Relaxed structures: BaAgPO4

The Ag and Ba atoms of BaAgPO4 were arranged in different patterns on the sites that they share. All patterns used one cell of 14 atoms with 4 of these sites, and the atoms and the lattice relaxed.

BaAgPO4 (I-4), relaxed in r2SCAN (VASP):
{"group": "I-4", "cell": {"a": 5.886, "c": 7.575}, "sites": [["Ag", "2a", 0, 0, 0], ["Ba", "2b", 0, 0, 0.5], ["O", "8g", 0.1334, 0.3272, 0.8628], ["P", "2d", 0, 0.5, 0.75]]}

BaAgPO4 (I-4), relaxed in OFR2 (VASP):
{"group": "I-4", "cell": {"a": 5.839, "c": 7.567}, "sites": [["Ag", "2a", 0, 0, 0], ["Ba", "2b", 0, 0, 0.5], ["O", "8g", 0.1366, 0.3239, 0.8632], ["P", "2d", 0, 0.5, 0.75]]}

BaAgPO4 (I-4), relaxed in vdW-DF-C09 (SIESTA) (doubtful: it relaxed to a cell whose proportions differ from the given one's by over 8%):
{"group": "I-4", "cell": {"a": 5.955, "c": 7.184}, "sites": [["Ag", "2a", 0, 0, 0], ["Ba", "2b", 0, 0, 0.5], ["O", "8g", 0.1352, 0.3238, 0.8688], ["P", "2d", 0, 0.5, 0.75]]}

BaAgPO4 (P-42c), unstable to distortion according to a learned potential, relaxed in PBEsol (VASP):
{"group": "P-42c", "cell": {"a": 5.567, "c": 8.69}, "sites": [["Ag", "2e", 0, 0, 0], ["Ba", "2f", 0.5, 0.5, 0], ["O", "8n", 0.1586, 0.333, 0.8513], ["P", "2b", 0, 0.5, 0.75]]}

BaAgPO4 (P-42c), unstable to distortion according to a learned potential, relaxed in OFR2 (VASP):
{"group": "P-42c", "cell": {"a": 5.566, "c": 8.689}, "sites": [["Ag", "2e", 0, 0, 0], ["Ba", "2f", 0.5, 0.5, 0], ["O", "8n", 0.1591, 0.3321, 0.8512], ["P", "2b", 0, 0.5, 0.75]]}

BaAgPO4 (P-42c), unstable to distortion according to a learned potential, relaxed in vdW-DF-C09 (SIESTA):
{"group": "P-42c", "cell": {"a": 5.607, "c": 8.588}, "sites": [["Ag", "2e", 0, 0, 0], ["Ba", "2f", 0.5, 0.5, 0], ["O", "8n", 0.1607, 0.33, 0.8517], ["P", "2b", 0, 0.5, 0.75]]}

BaAgPO4 (P-421m), unstable to distortion according to a learned potential, relaxed in PBEsol (VASP):
{"group": "P-42_1m", "cell": {"a": 6.003, "c": 6.993}, "sites": [["Ag", "2a", 0, 0, 0], ["Ba", "2b", 0, 0, 0.5], ["O", "4e", 0.1488, 0.6488, 0.6496], ["O", "4e", 0.1562, 0.3438, 0.8969], ["P", "2c", 0, 0.5, 0.782]]}

BaAgPO4 (P-421m), unstable to distortion according to a learned potential, relaxed in r2SCAN (VASP):
{"group": "P-42_1m", "cell": {"a": 6.047, "c": 7.02}, "sites": [["Ag", "2a", 0, 0, 0], ["Ba", "2b", 0, 0, 0.5], ["O", "4e", 0.1467, 0.6467, 0.65], ["O", "4e", 0.1536, 0.3464, 0.8951], ["P", "2c", 0, 0.5, 0.781]]}

BaAgPO4 (P-421m), unstable to distortion according to a learned potential, relaxed in OFR2 (VASP):
{"group": "P-42_1m", "cell": {"a": 6.017, "c": 6.949}, "sites": [["Ag", "2a", 0, 0, 0], ["Ba", "2b", 0, 0, 0.5], ["O", "4e", 0.1489, 0.6489, 0.6495], ["O", "4e", 0.1563, 0.3437, 0.8986], ["P", "2c", 0, 0.5, 0.7829]]}

BaAgPO4 (P-421m), unstable to distortion according to a learned potential, relaxed in vdW-DF-C09 (SIESTA) (doubtful: it relaxed to a cell whose proportions differ from the given one's by over 8%):
{"group": "P-42_1m", "cell": {"a": 6.067, "c": 6.77}, "sites": [["Ag", "2a", 0, 0, 0], ["Ba", "2b", 0, 0, 0.5], ["O", "4e", 0.1497, 0.6497, 0.6492], ["O", "4e", 0.1573, 0.3427, 0.9059], ["P", "2c", 0, 0.5, 0.7861]]}
